Relaxed structures: CsPd2F5

One point defect at a time was put into CsPd2F5: F vacancy (site 1 of 2); F vacancy (site 2 of 2); H interstitial. The perfect cell has 32 atoms. Its lattice was held, and the atoms relaxed.

CsPd2F5 (C2/c), relaxed in r2SCAN:
{"group": "C2/c", "cell": {"a": 10.137, "b": 11.19, "c": 6.202, "beta": 127.72}, "sites": [["Cs", "4e", 0, 0.3462, 0.75], ["F", "4e", 0, 0.31, 0.25], ["F", "8f", 0.1769, 0.1264, 0.6708], ["F", "8f", 0.177, 0.1263, 0.1836], ["Pd", "4a", 0, 0, 0], ["Pd", "4d", 0.25, 0.25, 0.5]]}

CsPd2F5 (C2/c), relaxed in PBEsol:
{"group": "C2/c", "cell": {"a": 10.057, "b": 11.235, "c": 6.09, "beta": 127.27}, "sites": [["Cs", "4e", 0, 0.3413, 0.75], ["F", "4e", 0, 0.3105, 0.25], ["F", "8f", 0.1769, 0.1264, 0.6699], ["F", "8f", 0.177, 0.1263, 0.1845], ["Pd", "4a", 0, 0, 0], ["Pd", "4d", 0.25, 0.25, 0.5]]}

A neutral F vacancy (site 1 of 2) in CsPd2F5 (C2/c), 32-atom cell, relaxed in r2SCAN:
{"group": "C2", "cell": {"a": 10.137, "b": 11.19, "c": 10.137, "beta": 104.55}, "sites": [["Cs", "2a", 0, 0.2791, 0], ["Cs", "2b", 0, 0.8128, 0.5], ["Cs", "4c", 0.2412, 0.9998, 0.2395], ["F", "2a", 0, 0.9366, 0], ["F", "4c", 0.0163, 0.268, 0.696], ["F", "4c", 0.0342, 0.4951, 0.22], ["F", "4c", 0.0378, 0.0177, 0.6964], ["F", "4c", 0.0605, 0.746, 0.2021], ["F", "4c", 0.2055, 0.7713, 0.764], ["F", "4c", 0.2117, 0.2832, 0.5399], ["F", "4c", 0.2305, 0.4643, 0.0555], ["F", "4c", 0.234, 0.0203, 0.5394], ["F", "4c", 0.246, 0.2095, 0.945], ["Pd", "4c", 0.1041, 0.8522, 0.8779], ["Pd", "4c", 0.123, 0.1455, 0.6163], ["Pd", "4c", 0.1251, 0.3921, 0.3825], ["Pd", "4c", 0.1467, 0.6034, 0.1342]]}

A neutral F vacancy (site 1 of 2) in CsPd2F5 (C2/c), 32-atom cell, relaxed in PBEsol:
{"group": "C2", "cell": {"a": 10.057, "b": 11.235, "c": 10.057, "beta": 105.46}, "sites": [["Cs", "2a", 0, 0.2821, 0], ["Cs", "2b", 0, 0.8119, 0.5], ["Cs", "4c", 0.2415, 0.0022, 0.2409], ["F", "2a", 0, 0.9365, 0], ["F", "4c", 0.0173, 0.2656, 0.698], ["F", "4c", 0.035, 0.4957, 0.2229], ["F", "4c", 0.0431, 0.0134, 0.7018], ["F", "4c", 0.0574, 0.7455, 0.2032], ["F", "4c", 0.2095, 0.7755, 0.763], ["F", "4c", 0.2113, 0.2797, 0.5407], ["F", "4c", 0.2283, 0.4684, 0.0539], ["F", "4c", 0.2334, 0.0175, 0.5369], ["F", "4c", 0.2447, 0.7123, 0.048], ["Pd", "4c", 0.1061, 0.8549, 0.8774], ["Pd", "4c", 0.1222, 0.1421, 0.6163], ["Pd", "4c", 0.1244, 0.3897, 0.3839], ["Pd", "4c", 0.1442, 0.605, 0.1345]]}

A neutral F vacancy (site 2 of 2) in CsPd2F5 (C2/c), 32-atom cell, relaxed in r2SCAN:
31
Lattice="-3.101 4.0089 5.5948 3.101 -4.0089 5.5948 6.2021 8.0179 0" pbc="T T T"
Pd 0.026 0.026 0.103
F 4.697 7.423 1.261
Cs 2.996 2.179 1.612
Pd 4.785 5.821 2.476
Pd 1.588 -1.991 2.906
F 4.855 4.248 3.602
F 1.645 4.321 3.736
F 1.773 7.067 3.754
F 4.728 7.024 4.094
F 1.605 -0.635 4.342
F 7.948 4.557 4.321
F 3.256 9.494 4.369
Cs -0.075 1.948 4.6
F 3.006 2.005 4.827
F 4.569 -0.456 4.916
Pd 2.935 4.012 5.328
Pd 3.182 7.778 5.289
Pd 3.093 0.382 6.085
F 3.017 5.964 6.151
F 1.674 8.602 6.481
F 4.246 3.461 6.745
Cs 6.289 6.052 6.684
F -1.692 3.491 7.077
F 4.642 8.663 7.091
F 3.112 -1.234 7.212
F 1.514 1.079 7.195
F 1.499 3.834 7.712
Pd 4.311 1.794 7.937
Pd 1.47 2.284 8.876
Cs 3.305 5.795 9.549
F 1.525 0.687 10.126

A neutral F vacancy (site 2 of 2) in CsPd2F5 (C2/c), 32-atom cell, relaxed in PBEsol:
31
Lattice="-3.0451 4.0018 5.6174 3.0451 -4.0018 5.6174 6.0901 8.0037 0" pbc="T T T"
Pd -0.003 0.031 0.051
F 4.562 4.604 1.115
F 4.587 7.408 1.244
Pd 4.558 5.917 2.617
Pd 7.608 6 2.837
F 4.43 4.443 3.937
F 1.505 4.423 4.004
F 1.736 7.161 3.972
F 4.603 7.214 4.131
F 1.594 -0.68 4.277
F 7.747 4.562 4.272
Cs -0.028 1.92 4.524
F 3.058 9.63 4.503
F 4.533 -0.487 4.723
F 3.019 1.865 4.891
Pd 3.056 7.898 5.432
Pd 2.939 4.006 5.484
Pd 3.168 0.272 6.068
F 3.054 6.1 6.295
Cs 6.182 6.067 6.671
F 4.387 3.33 6.78
Cs 0.005 5.995 6.899
F -1.663 3.458 7.039
F 4.476 8.632 7.006
F 1.527 0.833 7.141
F 3.247 -1.346 7.179
F 1.658 3.558 7.219
Pd 4.312 1.803 8.118
Pd 1.502 2.193 8.699
Cs 3.13 5.96 9.881
F 1.474 0.704 10.12

A neutral H interstitial in CsPd2F5 (C2/c), 32-atom cell, relaxed in r2SCAN:
33
Lattice="-3.101 4.0089 5.5948 3.101 -4.0089 5.5948 6.2021 8.0179 0" pbc="T T T"
F 0.219 1.473 1.205
F 4.673 4.787 1.466
F 4.253 7.497 1.681
Pd 4.517 6.112 2.981
F 3.18 2.008 3.48
F 1.713 4.571 4.024
F 1.518 7.376 3.954
Cs -0.011 2.001 4.222
H 3.151 2.664 4.202
F 1.626 -0.575 4.301
F 4.719 4.647 4.319
F 4.485 7.479 4.482
F 8.022 4.582 4.622
F 3.156 10.014 4.892
Pd 3.189 0.002 5.459
Pd 3.103 4.095 5.472
Pd 3.065 8.192 5.8
Pd 3.263 11.797 5.871
Cs 0.023 6.018 6.191
F 3.011 6.434 6.645
F 4.686 0.617 6.67
F 1.606 3.429 6.698
Cs 6.282 6.021 6.706
F 1.786 0.591 6.772
F 4.49 3.464 6.793
F -1.43 3.091 7.061
F 5.002 8.388 7.478
Pd 1.645 2.045 8.184
Pd 4.626 1.995 8.165
Pd -1.325 1.867 8.664
F 1.635 0.657 9.556
F 1.467 3.481 9.649
Cs 3.236 6.044 9.763

A neutral H interstitial in CsPd2F5 (C2/c), 32-atom cell, relaxed in PBEsol:
33
Lattice="-3.0451 4.0018 5.6174 3.0451 -4.0018 5.6174 6.0901 8.0037 0" pbc="T T T"
F 0.158 1.583 1.018
F 4.582 4.779 1.466
F 4.375 7.518 1.702
Pd 4.464 6.083 2.989
F 3.09 1.986 3.517
F 1.656 4.549 4.11
F 1.587 7.351 4.056
Cs -0.016 1.968 4.16
F 1.604 -0.593 4.34
H 3.074 2.641 4.271
F 4.583 4.599 4.322
F 7.835 4.548 4.48
F 4.44 7.435 4.486
F 3.097 9.986 4.905
Pd 3.137 -0.005 5.528
Pd 3.042 4.044 5.531
Pd 3.013 8.155 5.805
Pd 3.173 11.822 5.801
Cs 0.034 5.998 6.261
Cs 6.151 6.011 6.673
F 2.978 6.394 6.676
F 4.602 0.617 6.758
F 1.586 3.398 6.78
F 1.745 0.562 6.858
F 4.435 3.454 6.86
F -1.441 3.226 7.105
F 4.855 8.499 7.33
Pd 1.632 2.015 8.278
Pd 4.546 1.99 8.263
Pd -1.318 1.921 8.625
F 1.548 0.636 9.674
F 1.475 3.456 9.748
Cs 3.151 5.986 9.806
